Hexagonal ZrTiBSe from first principles

This crystal was derived from ZrTiCSe (P-6m2) by replacing C by B.

Method
The geometry is from r2SCAN (our DFT code, 500 eV cutoff) under symmetry constraints. Single-point runs followed with the hybrid HSE06 (our DFT code). Values from PBEsol (our DFT code) and the machine-learned potential MACE-MPA-0 follow a separate relaxation.

Computing times, on virtual CPUs of a shared AMD EPYC server
Method | k-points | One run
r2SCAN (our DFT code) | 13×13×3 | 51 s on 1 CPU
PBEsol (our DFT code) | 13×13×3 | 30 s on 1 CPU
LAK (VASP) | 13×13×3 | not given
HSE06 (our DFT code) | 11×11×3 | 54 s on 6 CPUs
HISS (our DFT code) | 11×11×3 | 59 s on 6 CPUs
MACE-MPA-0 | n/a | under 1 s on 1 CPU
PBEsol+DMFT (w2dynamics) | 14×14×4 | not given
One run is the wall time to compute the 8-atom cell from scratch, at fixed geometry with those k-points, plus any analysis of its bands, orbitals and charges, which differs between methods. DMFT's k-points and times are for primitive cells, which can have fewer atoms, and one run covers its bands and all the iterations of its loop.

The resistivity is only the part that phonons cause in a perfect, ordered crystal, by the Boltzmann equation with harmonic phonons and no thermal expansion. In tests, half of 74 compounds measured 1.1 to 2 times r2SCAN's value, or 1.2 to 2.1 times PBEsol's, in part from their defects. A quarter measured more, carbides often several times as much, and a few about a third less than was computed. The mean over directions is the inverse of the mean conductivity, and is near a polycrystal's value. HSE06 tends to make a metal's bands too wide and its moments too large, so a GGA is often nearer to measurement. The density of states is a broadened average over interpolated bands, and can be 20% or more from the value at the Fermi level itself.

Structure
Hexagonal, P-6m2 (No. 187), with a = 3.472 Å, c = 12.228 Å
B 2h (1/3, 2/3, 0.2352)
Ti 2g (0, 0, 0.1422)
Se 1e (2/3, 1/3, 0), 1b (0, 0, 1/2)
Zr 2i (2/3, 1/3, 0.3424)

Properties
Property | r2SCAN | HSE06 | PBEsol | MACE-MPA-0
Formation energy (eV/atom) | −1.126 | n/a | −1.048 | −0.992
Volume per atom (Å³) | 15.96 | n/a | 15.44 | 16.17
Resistivity from phonons at 300 K (mean over directions), in μΩ cm | 33.5 | n/a | 33.6 | n/a
Bulk modulus (GPa) | n/a | n/a | 146 | 145
Density of states at E_F (states/eV per atom) | 0.48 | 0.39 | 0.51 | n/a
Shear modulus (GPa) | n/a | n/a | 102 | 86

It has no band gap in r2SCAN, and the states at the Fermi level are mainly Ti d and Zr d. It has none in HSE06 or HISS either. Dynamical mean-field theory (PBEsol+DMFT in w2dynamics; U = 4.6 eV and J = 0.57 eV on Ti d; a static U of 3 eV on Se p) describes the paramagnet at 600 K. Such results depend on U and J, and some true Mott insulators stay metals. The paramagnet is a Fermi liquid. It has a mass enhancement of 1.1 and no large unscreened d moment.

Stability
At 0 K, r2SCAN finds no imaginary vibration in a supercell of 256 atoms.